Relaxed structures: SrSc2Te4

One point defect at a time was put into SrSc2Te4: Sr vacancy; Te vacancy (next to 4 Sc). The perfect cell has 28 atoms. Its lattice was held, and the atoms relaxed.

A neutral Sr vacancy in SrSc2Te4 (P21/m), 28-atom cell, relaxed in r2SCAN:
27
Lattice="-2.1364 6.9722 0 8.5456 0 0 -4.2728 0 -14.6708" pbc="T T T"
Te -0.015 0.062 -14.356
Sc 0.07 5.016 -13.757
Sc -4.336 5.038 -13.704
Te 2.16 3.137 -13.06
Te -2.136 3.324 -12.949
Sr -0.002 1.616 -11.003
Te 0.697 6.213 -11.003
Te -5.033 6.271 -11.003
Te -2.136 3.324 -9.057
Te 2.16 3.137 -8.946
Sc 4.21 5.038 -8.302
Sc 0.07 5.016 -8.25
Te -0.015 0.062 -7.65
Te 2.134 6.893 -7.135
Sc -2.137 1.865 -6.434
Sc 2.139 1.852 -6.349
Te -0.033 3.73 -5.667
Te 4.307 3.746 -5.715
Sr 2.141 5.411 -3.788
Te 6.419 0.895 -3.706
Te 2.147 0.895 -3.629
Sr -2.131 5.411 -3.548
Te 4.24 3.73 -1.668
Te 0.035 3.746 -1.62
Sc 6.411 1.852 -0.986
Sc 2.136 1.865 -0.901
Te -2.139 6.893 -0.201

A neutral Sr vacancy in SrSc2Te4 (P21/m), 28-atom cell, relaxed in PBEsol:
27
Lattice="-2.1061 6.8373 0 8.4245 0 0 -4.2123 0 -14.4716" pbc="T T T"
Te -0.005 0.064 -14.154
Sc 0.066 4.909 -13.553
Sc -4.272 4.949 -13.515
Te 2.143 3.06 -12.842
Te -2.118 3.246 -12.733
Sr -0.001 1.537 -10.854
Te 0.667 6.087 -10.854
Te -4.943 6.151 -10.854
Te -2.118 3.246 -8.974
Te 2.143 3.06 -8.865
Sc 0.066 4.909 -8.154
Sc 4.153 4.949 -8.192
Te -0.005 0.064 -7.553
Te 2.099 6.753 -7.04
Sc -2.105 1.824 -6.367
Sc 2.103 1.818 -6.276
Te -0.034 3.667 -5.578
Te 4.247 3.681 -5.623
Te 6.33 0.918 -3.66
Sr 2.11 5.313 -3.725
Te 2.117 0.918 -3.576
Sr -2.102 5.313 -3.511
Te 4.178 3.667 -1.658
Te 0.035 3.681 -1.612
Sc 6.315 1.818 -0.959
Sc 2.107 1.824 -0.868
Te -2.113 6.753 -0.196

A neutral Te vacancy (next to 4 Sc) in SrSc2Te4 (P21/m), 28-atom cell, relaxed in r2SCAN:
{"group": "P-1", "cell": {"a": 7.292, "b": 8.546, "c": 15.28, "alpha": 73.76, "beta": 85.3, "gamma": 72.96}, "sites": [["Sc", "2i", 0.2641, 0.4658, 0.435], ["Sc", "2i", 0.2656, 0.9683, 0.4325], ["Sc", "2i", 0.2895, 0.6119, 0.0738], ["Sc", "2i", 0.2912, 0.1696, 0.0692], ["Sr", "2i", 0.2209, 0.5684, 0.7456], ["Sr", "2i", 0.2268, 0.0781, 0.7346], ["Te", "1c", 0, 0.5, 0], ["Te", "2i", 0.001, 0.2486, 0.5009], ["Te", "2i", 0.1271, 0.0919, 0.2475], ["Te", "2i", 0.128, 0.5973, 0.2486], ["Te", "2i", 0.4238, 0.7049, 0.8858], ["Te", "2i", 0.4615, 0.8268, 0.61], ["Te", "2i", 0.463, 0.3317, 0.6103], ["Te", "2i", 0.4686, 0.1871, 0.8902]]}

A neutral Te vacancy (next to 4 Sc) in SrSc2Te4 (P21/m), 28-atom cell, relaxed in PBEsol:
{"group": "P-1", "cell": {"a": 7.154, "b": 8.425, "c": 15.072, "alpha": 73.77, "beta": 85.28, "gamma": 72.88}, "sites": [["Sc", "2i", 0.2632, 0.4653, 0.4358], ["Sc", "2i", 0.2658, 0.9685, 0.4329], ["Sc", "2i", 0.2905, 0.6135, 0.0723], ["Sc", "2i", 0.2918, 0.1696, 0.068], ["Sr", "2i", 0.2176, 0.5688, 0.7451], ["Sr", "2i", 0.2253, 0.0792, 0.7345], ["Te", "1c", 0, 0.5, 0], ["Te", "2i", 0.0004, 0.2485, 0.5007], ["Te", "2i", 0.1324, 0.0897, 0.2473], ["Te", "2i", 0.1354, 0.5965, 0.2485], ["Te", "2i", 0.4222, 0.7062, 0.8835], ["Te", "2i", 0.4604, 0.826, 0.6114], ["Te", "2i", 0.4628, 0.3316, 0.6114], ["Te", "2i", 0.4671, 0.1879, 0.8881]]}
